Relaxed structures: LaFeF6

Biaxial strain was applied to LaFeF6 in the (110) plane. Positive strain is tensile. The atoms and the rest of the lattice relaxed, so that the only stress is the imposed one.

LaFeF6 (Fm-3m), spin-polarized, relaxed in CAM-B3LYP:
{"group": "Fm-3m", "cell": {"a": 8.541}, "sites": [["F", "24e", 0, 0, 0.2737], ["Fe", "4b", 0, 0, 0.5], ["La", "4a", 0, 0, 0]]}

LaFeF6 (Fm-3m), -1.6% biaxial strain in the (110) plane, spin-polarized, relaxed in HSE06:
{"group": "Immm", "cell": {"a": 5.937, "b": 6.129, "c": 8.396}, "sites": [["F", "4i", 0, 0, 0.2726], ["F", "8n", 0.2287, 0.2252, 0.5], ["Fe", "2c", 0, 0, 0.5], ["La", "2a", 0, 0, 0]]}

LaFeF6 (Fm-3m), -1.6% biaxial strain in the (110) plane, spin-polarized, relaxed in PBEsol:
{"group": "Immm", "cell": {"a": 5.916, "b": 6.108, "c": 8.366}, "sites": [["F", "4i", 0, 0, 0.2719], ["F", "8n", 0.2297, 0.226, 0.5], ["Fe", "2c", 0, 0, 0.5], ["La", "2a", 0, 0, 0]]}

LaFeF6 (Fm-3m), -1.6% biaxial strain in the (110) plane, spin-polarized, relaxed in r2SCAN:
{"group": "Immm", "cell": {"a": 5.938, "b": 6.132, "c": 8.398}, "sites": [["F", "4i", 0, 0, 0.2729], ["F", "8n", 0.2287, 0.2248, 0.5], ["Fe", "2c", 0, 0, 0.5], ["La", "2a", 0, 0, 0]]}

LaFeF6 (Fm-3m), -1.6% biaxial strain in the (110) plane, spin-polarized, relaxed in CAM-B3LYP:
{"group": "Immm", "cell": {"a": 5.943, "b": 6.134, "c": 8.404}, "sites": [["F", "4i", 0, 0, 0.2732], ["F", "8n", 0.2282, 0.2246, 0.5], ["Fe", "2c", 0, 0, 0.5], ["La", "2a", 0, 0, 0]]}

LaFeF6 (Fm-3m), -0.8% biaxial strain in the (110) plane, spin-polarized, relaxed in HSE06:
{"group": "Immm", "cell": {"a": 5.985, "b": 6.081, "c": 8.464}, "sites": [["F", "4i", 0, 0, 0.2728], ["F", "8n", 0.2278, 0.226, 0.5], ["Fe", "2c", 0, 0, 0.5], ["La", "2a", 0, 0, 0]]}

LaFeF6 (Fm-3m), -0.8% biaxial strain in the (110) plane, spin-polarized, relaxed in PBEsol:
{"group": "Immm", "cell": {"a": 5.964, "b": 6.06, "c": 8.434}, "sites": [["F", "4i", 0, 0, 0.2721], ["F", "8n", 0.2287, 0.2269, 0.5], ["Fe", "2c", 0, 0, 0.5], ["La", "2a", 0, 0, 0]]}

LaFeF6 (Fm-3m), -0.8% biaxial strain in the (110) plane, spin-polarized, relaxed in r2SCAN:
{"group": "Immm", "cell": {"a": 5.987, "b": 6.083, "c": 8.466}, "sites": [["F", "4i", 0, 0, 0.2731], ["F", "8n", 0.2276, 0.2257, 0.5], ["Fe", "2c", 0, 0, 0.5], ["La", "2a", 0, 0, 0]]}

LaFeF6 (Fm-3m), -0.8% biaxial strain in the (110) plane, spin-polarized, relaxed in CAM-B3LYP:
{"group": "Immm", "cell": {"a": 5.991, "b": 6.087, "c": 8.472}, "sites": [["F", "4i", 0, 0, 0.2734], ["F", "8n", 0.2272, 0.2255, 0.5], ["Fe", "2c", 0, 0, 0.5], ["La", "2a", 0, 0, 0]]}

LaFeF6 (Fm-3m), +0.8% biaxial strain in the (110) plane, spin-polarized, relaxed in HSE06:
{"group": "Immm", "cell": {"a": 5.986, "b": 6.082, "c": 8.601}, "sites": [["F", "4i", 0, 0, 0.2734], ["F", "8n", 0.2278, 0.2261, 0.5], ["Fe", "2c", 0, 0, 0.5], ["La", "2a", 0, 0, 0]]}

LaFeF6 (Fm-3m), +0.8% biaxial strain in the (110) plane, spin-polarized, relaxed in PBEsol:
{"group": "Immm", "cell": {"a": 5.964, "b": 6.06, "c": 8.57}, "sites": [["F", "4i", 0, 0, 0.2725], ["F", "8n", 0.2287, 0.2269, 0.5], ["Fe", "2c", 0, 0, 0.5], ["La", "2a", 0, 0, 0]]}

LaFeF6 (Fm-3m), +0.8% biaxial strain in the (110) plane, spin-polarized, relaxed in r2SCAN:
{"group": "Immm", "cell": {"a": 5.986, "b": 6.083, "c": 8.603}, "sites": [["F", "4i", 0, 0, 0.2736], ["F", "8n", 0.2276, 0.2257, 0.5], ["Fe", "2c", 0, 0, 0.5], ["La", "2a", 0, 0, 0]]}

LaFeF6 (Fm-3m), +0.8% biaxial strain in the (110) plane, spin-polarized, relaxed in CAM-B3LYP:
{"group": "Immm", "cell": {"a": 5.991, "b": 6.087, "c": 8.609}, "sites": [["F", "4i", 0, 0, 0.274], ["F", "8n", 0.2272, 0.2254, 0.5], ["Fe", "2c", 0, 0, 0.5], ["La", "2a", 0, 0, 0]]}

LaFeF6 (Fm-3m), +1.6% biaxial strain in the (110) plane, spin-polarized, relaxed in HSE06:
{"group": "Immm", "cell": {"a": 5.938, "b": 6.13, "c": 8.669}, "sites": [["F", "4i", 0, 0, 0.2737], ["F", "8n", 0.2287, 0.2253, 0.5], ["Fe", "2c", 0, 0, 0.5], ["La", "2a", 0, 0, 0]]}

LaFeF6 (Fm-3m), +1.6% biaxial strain in the (110) plane, spin-polarized, relaxed in PBEsol:
{"group": "Immm", "cell": {"a": 5.915, "b": 6.108, "c": 8.638}, "sites": [["F", "4i", 0, 0, 0.2727], ["F", "8n", 0.2296, 0.226, 0.5], ["Fe", "2c", 0, 0, 0.5], ["La", "2a", 0, 0, 0]]}

LaFeF6 (Fm-3m), +1.6% biaxial strain in the (110) plane, spin-polarized, relaxed in r2SCAN:
{"group": "Immm", "cell": {"a": 5.937, "b": 6.131, "c": 8.671}, "sites": [["F", "4i", 0, 0, 0.2739], ["F", "8n", 0.2286, 0.2248, 0.5], ["Fe", "2c", 0, 0, 0.5], ["La", "2a", 0, 0, 0]]}

LaFeF6 (Fm-3m), +1.6% biaxial strain in the (110) plane, spin-polarized, relaxed in CAM-B3LYP:
{"group": "Immm", "cell": {"a": 5.943, "b": 6.136, "c": 8.677}, "sites": [["F", "4i", 0, 0, 0.2743], ["F", "8n", 0.2281, 0.2246, 0.5], ["Fe", "2c", 0, 0, 0.5], ["La", "2a", 0, 0, 0]]}

LaFeF6 (Fm-3m), +1.6% biaxial strain in the (110) plane, other dimensions held, spin-polarized, relaxed in HSE06:
{"group": "Immm", "cell": {"a": 6.033, "b": 6.13, "c": 8.669}, "sites": [["F", "4i", 0, 0, 0.2737], ["F", "8n", 0.2275, 0.2258, 0.5], ["Fe", "2c", 0, 0, 0.5], ["La", "2a", 0, 0, 0]]}

LaFeF6 (Fm-3m), +1.6% biaxial strain in the (110) plane, other dimensions held, spin-polarized, relaxed in PBEsol:
{"group": "Immm", "cell": {"a": 6.012, "b": 6.108, "c": 8.638}, "sites": [["F", "4i", 0, 0, 0.2727], ["F", "8n", 0.2284, 0.2267, 0.5], ["Fe", "2c", 0, 0, 0.5], ["La", "2a", 0, 0, 0]]}

LaFeF6 (Fm-3m), +1.6% biaxial strain in the (110) plane, other dimensions held, spin-polarized, relaxed in r2SCAN:
{"group": "Immm", "cell": {"a": 6.035, "b": 6.131, "c": 8.671}, "sites": [["F", "4i", 0, 0, 0.2739], ["F", "8n", 0.2273, 0.2256, 0.5], ["Fe", "2c", 0, 0, 0.5], ["La", "2a", 0, 0, 0]]}

LaFeF6 (Fm-3m), +1.6% biaxial strain in the (110) plane, other dimensions held, spin-polarized, relaxed in CAM-B3LYP:
{"group": "Immm", "cell": {"a": 6.039, "b": 6.136, "c": 8.677}, "sites": [["F", "4i", 0, 0, 0.2743], ["F", "8n", 0.2268, 0.2252, 0.5], ["Fe", "2c", 0, 0, 0.5], ["La", "2a", 0, 0, 0]]}
